Relaxed structures: BeMg3S4

In BeMg3S4, every S atom was replaced by Se or Te. Each began in the structure of BeMg3S4, and the atoms and the lattice relaxed within its symmetry.

BeMg3S4 (I-42m), relaxed in MS-B86bl (VASP):
{"group": "I-42m", "cell": {"a": 5.525, "c": 10.919}, "sites": [["Be", "2b", 0, 0, 0.5], ["Mg", "2a", 0, 0, 0], ["Mg", "4d", 0, 0.5, 0.25], ["S", "8i", 0.2254, 0.2254, 0.615]]}

BeMg3Se4 (I-42m), relaxed in r2SCAN (our DFT code):
{"group": "I-42m", "cell": {"a": 5.768, "c": 11.422}, "sites": [["Be", "2b", 0, 0, 0.5], ["Mg", "2a", 0, 0, 0], ["Mg", "4d", 0, 0.5, 0.25], ["Se", "8i", 0.2267, 0.2267, 0.6155]]}

BeMg3Se4 (I-42m), relaxed in PBEsol (our DFT code):
{"group": "I-42m", "cell": {"a": 5.751, "c": 11.38}, "sites": [["Be", "2b", 0, 0, 0.5], ["Mg", "2a", 0, 0, 0], ["Mg", "4d", 0, 0.5, 0.25], ["Se", "8i", 0.2253, 0.2253, 0.6148]]}

BeMg3Se4 (I-42m), relaxed in MS-B86bl (VASP):
{"group": "I-42m", "cell": {"a": 5.818, "c": 11.519}, "sites": [["Be", "2b", 0, 0, 0.5], ["Mg", "2a", 0, 0, 0], ["Mg", "4d", 0, 0.5, 0.25], ["Se", "8i", 0.2261, 0.2261, 0.6153]]}

BeMg3Te4 (I-42m), relaxed in PBEsol (our DFT code):
{"group": "I-42m", "cell": {"a": 6.242, "c": 12.386}, "sites": [["Be", "2b", 0, 0, 0.5], ["Mg", "2a", 0, 0, 0], ["Mg", "4d", 0, 0.5, 0.25], ["Te", "8i", 0.2261, 0.2261, 0.6152]]}

BeMg3Te4 (I-42m), relaxed in MS-B86bl (VASP):
{"group": "I-42m", "cell": {"a": 6.327, "c": 12.561}, "sites": [["Be", "2b", 0, 0, 0.5], ["Mg", "2a", 0, 0, 0], ["Mg", "4d", 0, 0.5, 0.25], ["Te", "8i", 0.2266, 0.2266, 0.6155]]}

BeMg3Se4 (I-42m), held on the lattice of BeMg3S4, relaxed in r2SCAN (our DFT code):
{"group": "I-42m", "cell": {"a": 5.483, "c": 10.837}, "sites": [["Be", "2b", 0, 0, 0.5], ["Mg", "2a", 0, 0, 0], ["Mg", "4d", 0, 0.5, 0.25], ["Se", "8i", 0.2264, 0.2264, 0.6152]]}

BeMg3Se4 (I-42m), held on the lattice of BeMg3S4, relaxed in PBEsol (our DFT code):
{"group": "I-42m", "cell": {"a": 5.467, "c": 10.795}, "sites": [["Be", "2b", 0, 0, 0.5], ["Mg", "2a", 0, 0, 0], ["Mg", "4d", 0, 0.5, 0.25], ["Se", "8i", 0.2252, 0.2252, 0.6146]]}

BeMg3Se4 (I-42m), held on the lattice of BeMg3S4, relaxed in MS-B86bl (VASP):
{"group": "I-42m", "cell": {"a": 5.525, "c": 10.92}, "sites": [["Be", "2b", 0, 0, 0.5], ["Mg", "2a", 0, 0, 0], ["Mg", "4d", 0, 0.5, 0.25], ["Se", "8i", 0.2258, 0.2258, 0.615]]}
